Relaxed structures: In4TeSeS2

The S and Se atoms of In4TeSeS2 were arranged in different patterns on the sites that they share. All patterns used one cell of 16 atoms with 6 of these sites, and the atoms and the lattice relaxed.

In4TeSeS2 (P3m1), P3m1 order with 0% unlike pairs, relaxed in PBE+D3(BJ) (VASP):
{"group": "P3m1", "cell": {"a": 4.035, "c": 16.575}, "sites": [["In", "1a", 0, 0, 0.1895], ["In", "1a", 0, 0, 0.3577], ["In", "1b", "1/3", "2/3", 0.6607], ["In", "1b", "1/3", "2/3", 0.8297], ["S", "1a", 0, 0, 0.5955], ["S", "1b", "1/3", "2/3", 0.4234], ["Se", "1a", 0, 0, 0.9078], ["Te", "1b", "1/3", "2/3", 0.0958]]}
